Relaxed structures: GaAl7As4Sb4

One point defect at a time was put into GaAl7As4Sb4: As vacancy (site 2 of 4); As-on-Sb antisite (site 2 of 4). The perfect cell has 32 atoms. Its lattice was held, and the atoms relaxed.

GaAl7As4Sb4 (P1), relaxed in r2SCAN (VASP):
32
Lattice="-0.637 4.1956 7.2301 0.637 4.1956 -7.2301 -13.7339 -2.0978 -0.0035" pbc="T T T"
Sb -12.492 2.097 -4.762
Al -9.855 2.097 -4.512
As -2.239 2.098 -3.849
Al 0.206 2.097 -3.544
Al 0.206 6.293 -3.544
Sb -5.695 4.196 -2.937
Al -3.065 4.195 -2.704
Sb -9.304 2.098 -1.967
Al -6.654 2.098 -1.662
Al -6.654 6.294 -1.662
As -12.948 0 -1.14
As -12.948 4.195 -1.14
Al -10.48 0 -0.931
Al -10.48 4.195 -0.931
As -2.568 0 -0.232
As -2.568 4.195 -0.232
Al -0.103 4.195 -0.09
As -5.916 2.099 0.691
As -5.916 6.295 0.691
Al -3.438 2.098 0.899
Al -3.438 6.293 0.899
Sb -9.511 0 1.515
Sb -9.511 4.195 1.515
Ga -6.871 0.002 1.7
Ga -6.871 4.198 1.7
Sb -13.129 2.097 2.468
Al -10.491 2.097 2.718
As -2.876 2.098 3.381
Sb -6.332 4.196 4.293
Al -3.702 4.195 4.527
Sb -9.941 2.098 5.263
Al -0.74 4.195 7.141

GaAl7As4Sb4 (started in P1), relaxed in PBEsol (VASP) (doubtful: it relaxed to a cell whose proportions differ from the given one's by over 8%):
{"group": "Cm", "cell": {"a": 27.428, "b": 4.192, "c": 7.248, "beta": 94.99}, "sites": [["Al", "2a", 0.1151, 0.5, 0.8715], ["Al", "2a", 0.1272, 0, 0.3765], ["Al", "2a", 0.2523, 0, 0.7706], ["Al", "2a", 0.3778, 0, 0.1247], ["Al", "2a", 0.3796, 0.5, 0.626], ["Al", "2a", 0.4959, 0.5, 0.9882], ["Al", "2a", 0.4962, 0, 0.5093], ["As", "2a", 0.0246, 0.5, 0.8429], ["As", "2a", 0.2868, 0, 0.0966], ["As", "2a", 0.4055, 0.5, 0.9681], ["As", "2a", 0.406, 0, 0.4676], ["Ga", "2a", 0.2553, 0.5, 0.2346], ["Sb", "2a", 0.0303, 0, 0.3418], ["Sb", "2a", 0.1549, 0, 0.7291], ["Sb", "2a", 0.1588, 0.5, 0.2091], ["Sb", "2a", 0.2829, 0.5, 0.5931]]}

A neutral As vacancy (site 2 of 4) in GaAl7As4Sb4 (P1), 32-atom cell, relaxed in r2SCAN (VASP):
31
Lattice="-0.637 4.1956 7.2301 0.637 4.1956 -7.2301 -13.7339 -2.0978 -0.0035" pbc="T T T"
Sb -12.491 2.07 -4.781
Al -9.839 2.06 -4.516
As -2.327 2.043 -3.928
Al 0.142 2.076 -3.594
Al 0.227 6.276 -3.555
Sb -5.712 4.221 -2.86
Al -3.069 4.152 -2.756
Sb -9.326 2.099 -1.963
Al -6.661 2.021 -1.706
Al -6.491 6.308 -1.329
As -13.009 -0.039 -1.171
As -12.931 4.17 -1.146
Al -10.51 -0.015 -0.96
Al -10.453 4.216 -0.893
As -2.591 4.117 -0.272
As -2.629 -0.105 -0.241
Al -0.104 4.178 -0.088
As -5.895 2.159 0.639
Al -3.626 6.162 0.812
Al -3.434 2.012 0.885
Sb -9.605 0.039 1.53
Sb -9.341 4.237 1.504
Ga -6.577 4.459 1.541
Ga -7.04 0.42 1.864
Sb -13.096 2.097 2.474
Al -10.424 2.203 2.773
As -2.865 2.067 3.364
Sb -6.369 4.107 4.257
Al -3.754 4.157 4.514
Sb -9.828 2.103 5.332
Al -0.782 4.136 7.133

A neutral As vacancy (site 2 of 4) in GaAl7As4Sb4 (P1), 32-atom cell, relaxed in PBEsol (VASP) (doubtful: it relaxed to a cell whose proportions differ from the given one's by over 8%):
31
Lattice="-0.6343 4.1924 7.22 0.6343 4.1924 -7.22 -13.714 -2.0962 -0.0068" pbc="T T T"
Sb -12.479 2.073 -4.798
Al -9.831 2.036 -4.497
As -2.368 2.053 -4.035
Al 0.103 2.079 -3.631
Al 0.218 6.275 -3.565
Al -3.059 4.137 -2.797
Sb -5.712 4.225 -2.811
Sb -9.316 2.102 -1.945
Al -6.651 1.978 -1.73
As -13.001 -0.029 -1.204
As -12.91 4.178 -1.16
Al -6.274 6.268 -1.104
Al -10.496 -0.03 -0.966
Al -10.435 4.232 -0.877
As -2.627 -0.077 -0.297
As -2.589 4.132 -0.307
Al -0.091 4.184 -0.086
As -5.888 2.143 0.621
Al -3.736 6.196 0.667
Al -3.413 2.026 0.852
Sb -9.618 0.038 1.543
Sb -9.349 4.185 1.528
Ga -6.617 4.412 1.546
Ga -7.076 0.497 1.929
Sb -13.048 2.098 2.481
Al -10.376 2.177 2.886
As -2.873 2.08 3.333
Sb -6.387 4.026 4.246
Al -3.763 4.191 4.452
Sb -9.671 2.102 5.436
Al -0.784 4.149 7.1

A neutral As-on-Sb antisite (site 2 of 4) in GaAl7As4Sb4 (P1), 32-atom cell, relaxed in r2SCAN (VASP):
32
Lattice="-0.637 4.1956 7.2301 0.637 4.1956 -7.2301 -13.7339 -2.0978 -0.0035" pbc="T T T"
Sb -12.455 2.114 -4.766
Al -9.801 2.202 -4.572
As -2.191 2.098 -3.843
Al 0.277 2.098 -3.528
Al 0.204 6.292 -3.546
Sb -5.717 4.192 -2.956
Al -3.073 4.189 -2.718
Sb -9.312 2.1 -1.986
Al -6.667 2.101 -1.664
Al -6.655 6.291 -1.663
As -12.9 0.001 -1.108
As -12.955 4.193 -1.139
Al -10.478 4.195 -0.927
Al -10.411 0 -0.824
As -2.571 0.003 -0.229
As -2.599 4.193 -0.233
Al -0.118 4.191 -0.086
As -5.964 2.08 0.698
As -5.952 6.313 0.702
Al -3.471 2.086 0.903
Al -3.453 6.304 0.911
As -9.524 0 1.512
Sb -9.525 4.196 1.527
Ga -7.005 0 1.698
Ga -6.885 4.198 1.694
Sb -13.096 2.081 2.462
Al -10.439 1.994 2.658
As -2.881 2.098 3.38
Sb -6.332 4.2 4.29
Al -3.697 4.201 4.525
Sb -9.943 2.095 5.245
Al -0.738 4.199 7.145

A neutral As-on-Sb antisite (site 2 of 4) in GaAl7As4Sb4 (P1), 32-atom cell, relaxed in PBEsol (VASP) (doubtful: it relaxed to a cell whose proportions differ from the given one's by over 8%):
32
Lattice="-0.6343 4.1924 7.22 0.6343 4.1924 -7.22 -13.714 -2.0962 -0.0068" pbc="T T T"
Sb -12.428 2.114 -4.763
Al -9.777 2.201 -4.566
As -2.186 2.096 -3.839
Al 0.284 2.097 -3.525
Al 0.205 6.288 -3.545
Sb -5.714 4.188 -2.959
Al -3.071 4.185 -2.718
Sb -9.299 2.099 -1.981
Al -6.659 2.099 -1.661
Al -6.645 6.285 -1.66
As -12.886 0.002 -1.107
As -12.946 4.19 -1.139
Al -10.471 4.192 -0.928
Al -10.401 0 -0.826
As -2.573 0.003 -0.23
As -2.606 4.19 -0.233
Al -0.124 4.188 -0.083
As -5.957 2.077 0.703
As -5.944 6.308 0.708
Al -3.465 2.085 0.902
Al -3.447 6.3 0.911
As -9.499 0 1.503
Sb -9.507 4.193 1.52
Ga -6.993 -0.001 1.691
Ga -6.875 4.194 1.685
Sb -13.067 2.079 2.454
Al -10.413 1.992 2.653
As -2.879 2.097 3.373
Sb -6.328 4.197 4.276
Al -3.694 4.2 4.516
Sb -9.927 2.093 5.24
Al -0.737 4.197 7.138
